Relaxed structures: PdNi2

In PdNi2, every Ni atom was replaced by Fe, Co or Pt. Each began in the structure of PdNi2, and the atoms and the lattice relaxed within its symmetry.

PdPt2 (Immm), relaxed in PBEsol (VASP):
{"group": "Immm", "cell": {"a": 2.753, "b": 3.907, "c": 8.268}, "sites": [["Pd", "2a", 0, 0, 0], ["Pt", "4i", 0, 0, 0.3332]]}

PdPt2 (Immm), held on the lattice of PdNi2, relaxed in PBEsol (VASP):
{"group": "Immm", "cell": {"a": 2.605, "b": 3.523, "c": 7.776}, "sites": [["Pd", "2a", 0, 0, 0], ["Pt", "4i", 0, 0, 0.3342]]}
